Trigonal PdMn2 from first principles

PdMn2 was built from PdNi2 (P-3m1; itself made from Ni by substitution) by replacing Ni by Mn.

Our DFT code relaxed the cell in PBE, with our DFT code's soft PAW datasets, plane waves to 420 eV, Gaussian smearing of 0.1 eV. That geometry also served for r2SCAN (our DFT code) and LDA (Quantum ESPRESSO). A copy was also relaxed with the machine-learned potential PET-OMat-S.

Computing times, on virtual CPUs of a shared Intel Xeon (Granite Rapids) server
Method | k-points | One run
PBE (our DFT code) | 17×17×6 | 1.9 min on 1 CPU
LDA (Quantum ESPRESSO) | 17×17×6 | not given
r2SCAN (our DFT code) | 17×17×6 | 2 min on 1 CPU
PET-OMat-S | n/a | under 1 s on 1 CPU
One run is the wall time to compute the 3-atom cell from scratch, at fixed geometry with those k-points, plus any analysis of its bands, orbitals and charges, which differs between methods.

The density of states is a broadened average over interpolated bands, and can be 20% or more from the value at the Fermi level itself. The formation energy's elemental references include antiferromagnetic fcc Mn. Bulk PdMn2 was computed with parallel spins. At its relaxed geometry under PBE, the lower of two antiparallel starts ends about 220 meV per magnetic atom lower, so the moment, gap and stability given are not the ground state's.

Trigonal, P-3m1 (No. 164), with a = 2.803 Å, c = 6.503 Å
Mn 2d (2/3, 1/3, 0.164)
Pd 1b (0, 0, 1/2)

At 0 K, PBE finds no imaginary vibration at the zone centre. In PBE it is unstable against its elements.

Formation energy (eV/atom): PBE gives 0.173, PET-OMat-S gives 0.055
Spin moment per atom (μB): PBE gives 2.49, r2SCAN gives 2.64, LDA gives 2.38
Volume per atom (Å³): PBE gives 14.75, PET-OMat-S gives 14.55
Bulk modulus (GPa): PBE gives 94, PET-OMat-S gives 77
Density of states at E_F (states/eV per atom): PBE gives 0.96, r2SCAN gives 0.49, LDA gives 1.39
Shear modulus (GPa): PBE gives 53, PET-OMat-S gives 60

It has no band gap in PBE, and the states at the Fermi level are mainly Mn d. All-electron LDA in the program FLEUR disagrees on the density of states at E_F, giving 1.74 states/eV per atom.